Relaxed structures: Mg5Zr4

Films of Mg5Zr4 were cut with (100), (110) or (101) faces. Each has the bulk's composition, and bare surfaces. Indices refer to the conventional cell of the ordered crystal (I4/mmm). On the tetragonal axes of the simpler crystal in which Mg and Zr aren't told apart, (100) is of the type {100}, (110) is of the type {110} and (101) is of the type {103}. The in-plane lattice was held at the bulk's, and all atoms relaxed.

The (100) surface of Mg5Zr4 (I4/mmm), 9.8 Å film, relaxed in r2SCAN:
18
Lattice="9.814 0 0 0 4.2545 0 0 0 21.2411" pbc="T T F"
Mg 3.181 0 6.577
Mg 6.633 0 6.577
Zr 0 0 6.736
Mg 4.907 2.127 8.091
Zr 1.54 2.127 8.204
Zr 8.274 2.127 8.204
Zr 0 0 9.805
Mg 3.231 0 9.81
Mg 6.583 0 9.81
Mg 1.676 2.127 11.431
Zr 4.907 2.127 11.436
Mg 8.138 2.127 11.431
Zr 3.367 0 13.037
Zr 6.447 0 13.037
Mg 0 0 13.15
Zr 4.907 2.127 14.505
Mg 1.726 2.127 14.664
Mg 8.088 2.127 14.664

The (100) surface of Mg5Zr4 (I4/mmm), 9.8 Å film, relaxed in PBEsol:
18
Lattice="9.8957 0 0 0 4.0787 0 0 0 21.2411" pbc="T T F"
Mg 3.18 0 6.517
Mg 6.715 0 6.517
Zr 0 0 6.681
Mg 4.948 2.039 8.113
Zr 1.526 2.039 8.175
Zr 8.37 2.039 8.175
Zr 0 0 9.755
Mg 3.245 0 9.814
Mg 6.65 0 9.814
Mg 1.703 2.039 11.428
Mg 8.193 2.039 11.428
Zr 4.948 2.039 11.487
Mg 0 0 13.129
Zr 3.422 0 13.066
Zr 6.474 0 13.066
Zr 4.948 2.039 14.56
Mg 1.767 2.039 14.724
Mg 8.128 2.039 14.724

The (110) surface of Mg5Zr4 (I4/mmm), 13.9 Å film, relaxed in r2SCAN:
18
Lattice="7.2581 -0.0508 0 -1.2184 4.0763 0 0 0 24.6693" pbc="T T F"
Mg 0 0 6.557
Zr 4.34 1.297 6.659
Zr 1.7 2.728 6.659
Mg -0.609 2.038 8.838
Mg 2.259 0.675 8.879
Mg 3.781 3.35 8.879
Mg 0 0 11.226
Zr 4.401 1.315 11.224
Zr 1.639 2.71 11.224
Zr 2.248 0.672 13.446
Mg -0.609 2.038 13.443
Zr 3.792 3.354 13.446
Mg 0 0 15.831
Mg 4.39 1.312 15.79
Mg 1.65 2.713 15.79
Zr 2.309 0.69 18.011
Zr 3.73 3.335 18.011
Mg -0.609 2.038 18.113

The (110) surface of Mg5Zr4 (I4/mmm), 13.9 Å film, relaxed in PBEsol:
18
Lattice="7.2883 0.05 0 -1.1681 3.9078 0 0 0 24.6693" pbc="T T F"
Mg 0 0 6.462
Zr 4.353 1.301 6.612
Zr 1.767 2.657 6.612
Mg -0.584 1.954 8.814
Mg 2.279 0.681 8.868
Mg 3.841 3.277 8.868
Mg 0 0 11.23
Zr 4.423 1.322 11.23
Zr 1.697 2.636 11.23
Zr 2.281 0.682 13.439
Mg -0.584 1.954 13.439
Zr 3.839 3.276 13.439
Mg 4.425 1.323 15.802
Mg 1.695 2.635 15.802
Mg 0 0 15.855
Zr 2.351 0.703 18.057
Zr 3.769 3.255 18.057
Mg -0.584 1.954 18.207

The (101) surface of Mg5Zr4 (I4/mmm), 7.6 Å film, relaxed in r2SCAN:
18
Lattice="7.2587 -0.0146 0 -0.6099 7.2331 0 0 0 19.4255" pbc="T T F"
Mg 1.622 0.799 6.618
Mg 5.986 5.537 6.618
Zr 3.736 3.23 6.803
Zr 1.032 3.65 7.715
Zr 3.096 5.891 7.715
Mg 5.962 1.18 7.756
Mg 3.203 1.391 9.14
Mg 5.525 3.912 9.14
Zr 0.439 6.267 9.209
Zr 2.631 4.248 10.216
Mg 0.477 1.89 10.285
Mg 4.804 6.588 10.285
Mg 4.977 2.087 11.67
Zr -0.026 4.624 11.71
Zr 2.038 6.865 11.71
Zr 7.203 0.037 12.622
Mg 2.058 2.483 12.807
Mg 4.343 4.963 12.807

The (101) surface of Mg5Zr4 (I4/mmm), 7.6 Å film, relaxed in PBEsol:
18
Lattice="7.2883 0.0138 0 -0.584 7.2648 0 0 0 19.4255" pbc="T T F"
Mg 1.619 0.859 6.698
Mg 5.981 5.594 6.698
Zr 3.702 3.317 6.921
Mg 5.95 1.246 7.738
Zr 1.03 3.726 7.786
Zr 3.075 5.946 7.786
Mg 3.225 1.415 9.182
Mg 5.558 3.949 9.182
Zr 0.462 6.301 9.227
Mg 0.483 1.896 10.243
Zr 2.662 4.275 10.199
Mg 4.854 6.641 10.243
Zr 0.049 4.63 11.639
Zr 2.094 6.85 11.639
Mg 5.046 2.079 11.688
Zr -0.578 7.259 12.505
Mg 2.089 2.452 12.728
Mg 4.431 4.996 12.728
